Relaxed structures: FePt2

Films of FePt2 with (10-10) faces were cut to different thicknesses. Each has the bulk's composition, and bare surfaces. The in-plane lattice was held at the bulk's, and all atoms relaxed.

FePt2 (P-62m), spin-polarized, relaxed in r2SCAN:
{"group": "P-62m", "cell": {"a": 7.392, "c": 2.748}, "sites": [["Fe", "1a", 0, 0, 0], ["Fe", "2d", "1/3", "2/3", 0.5], ["Pt", "3f", 0, 0.3662, 0], ["Pt", "3g", 0, 0.7032, 0.5]]}

FePt2 (P-62m), spin-polarized, relaxed in PBEsol:
{"group": "P-62m", "cell": {"a": 7.33, "c": 2.719}, "sites": [["Fe", "1a", 0, 0, 0], ["Fe", "2d", "1/3", "2/3", 0.5], ["Pt", "3f", 0, 0.3651, 0], ["Pt", "3g", 0, 0.7013, 0.5]]}

The (10-10) surface of FePt2 (P-62m), 6.4 Å film, spin-polarized, relaxed in r2SCAN:
9
Lattice="7.3921 0 0 0 2.7479 0 0 0 17.6359" pbc="T T F"
Pt 5.046 0 6.527
Pt 2.636 1.374 6.84
Fe 7.377 1.374 6.805
Pt 1.036 0 8.818
Fe 3.649 0 8.818
Pt 5.854 1.374 8.818
Pt 2.636 1.374 10.796
Fe 7.377 1.374 10.831
Pt 5.046 0 11.109

The (10-10) surface of FePt2 (P-62m), 6.4 Å film, spin-polarized, relaxed in PBEsol:
9
Lattice="7.3324 0 0 0 2.7198 0 0 0 17.6359" pbc="T T F"
Pt 5.004 0 6.559
Fe 7.323 1.36 6.803
Pt 2.606 1.36 6.855
Pt 1.022 0 8.818
Fe 3.618 0 8.818
Pt 5.821 1.36 8.818
Pt 2.606 1.36 10.781
Fe 7.323 1.36 10.833
Pt 5.004 0 11.077

The (10-10) surface of FePt2 (P-62m), 12.7 Å film, spin-polarized, relaxed in r2SCAN:
18
Lattice="7.3921 0 0 0 2.7479 0 0 0 23.9867" pbc="T T F"
Pt 5.049 0 6.493
Pt 2.63 1.374 6.801
Fe 7.332 1.374 6.794
Fe 3.667 0 8.745
Pt 1.014 0 8.76
Pt 5.858 1.374 8.848
Pt 2.623 1.374 10.682
Fe 0.029 1.374 10.913
Pt 5.062 0 11.161
Pt 1.366 0 12.826
Fe 3.726 1.374 13.074
Pt 6.319 1.374 13.305
Pt 2.162 1.374 15.139
Pt 4.71 0 15.227
Fe 7.363 0 15.242
Fe 3.636 1.374 17.193
Pt 6.326 1.374 17.185
Pt 1.353 0 17.493

The (10-10) surface of FePt2 (P-62m), 12.7 Å film, spin-polarized, relaxed in PBEsol:
18
Lattice="7.3324 0 0 0 2.7198 0 0 0 23.9867" pbc="T T F"
Pt 5.005 0 6.558
Pt 2.603 1.36 6.85
Fe 7.291 1.36 6.805
Pt 1.007 0 8.79
Fe 3.639 0 8.787
Pt 5.833 1.36 8.858
Pt 2.584 1.36 10.714
Fe 0.022 1.36 10.926
Pt 5.011 0 11.147
Pt 1.345 0 12.84
Fe 3.689 1.36 13.061
Pt 6.25 1.36 13.273
Pt 2.167 1.36 15.129
Pt 4.673 0 15.197
Fe 7.305 0 15.199
Pt 6.269 1.36 17.137
Fe 3.625 1.36 17.182
Pt 1.339 0 17.429

The (10-10) surface of FePt2 (P-62m), 19.1 Å film, spin-polarized, relaxed in r2SCAN:
27
Lattice="7.3921 0 0 0 2.7479 0 0 0 30.3375" pbc="T T F"
Pt 5.043 0 6.469
Pt 2.625 1.374 6.778
Fe 7.329 1.374 6.77
Pt 1.007 0 8.737
Fe 3.663 0 8.72
Pt 5.856 1.374 8.823
Pt 2.613 1.374 10.653
Fe 0.024 1.374 10.896
Pt 5.048 0 11.131
Pt 1.368 0 12.821
Fe 3.705 1.374 13.041
Pt 6.31 1.374 13.268
Fe 0.013 0 15.169
Pt 4.698 0 15.169
Pt 2.205 1.374 15.169
Pt 6.31 1.374 17.07
Fe 3.705 1.374 17.296
Pt 1.368 0 17.517
Pt 5.048 0 19.206
Fe 0.024 1.374 19.441
Pt 2.613 1.374 19.685
Pt 5.856 1.374 21.514
Pt 1.007 0 21.6
Fe 3.663 0 21.618
Pt 2.625 1.374 23.56
Fe 7.329 1.374 23.568
Pt 5.043 0 23.868

The (10-10) surface of FePt2 (P-62m), 19.1 Å film, spin-polarized, relaxed in PBEsol:
27
Lattice="7.3324 0 0 0 2.7198 0 0 0 30.3375" pbc="T T F"
Pt 5 0 6.559
Fe 7.289 1.36 6.806
Pt 2.601 1.36 6.851
Pt 1.004 0 8.789
Fe 3.638 0 8.787
Pt 5.833 1.36 8.861
Pt 2.578 1.36 10.709
Fe 0.018 1.36 10.931
Pt 5.002 0 11.147
Pt 1.347 0 12.849
Fe 3.671 1.36 13.059
Pt 6.247 1.36 13.268
Fe 0.004 0 15.169
Pt 4.664 0 15.169
Pt 2.194 1.36 15.169
Pt 6.247 1.36 17.07
Fe 3.671 1.36 17.279
Pt 1.347 0 17.489
Pt 5.002 0 19.19
Fe 0.018 1.36 19.406
Pt 2.578 1.36 19.628
Pt 1.004 0 21.548
Pt 5.833 1.36 21.477
Fe 3.638 0 21.55
Pt 2.601 1.36 23.487
Fe 7.289 1.36 23.531
Pt 5 0 23.778
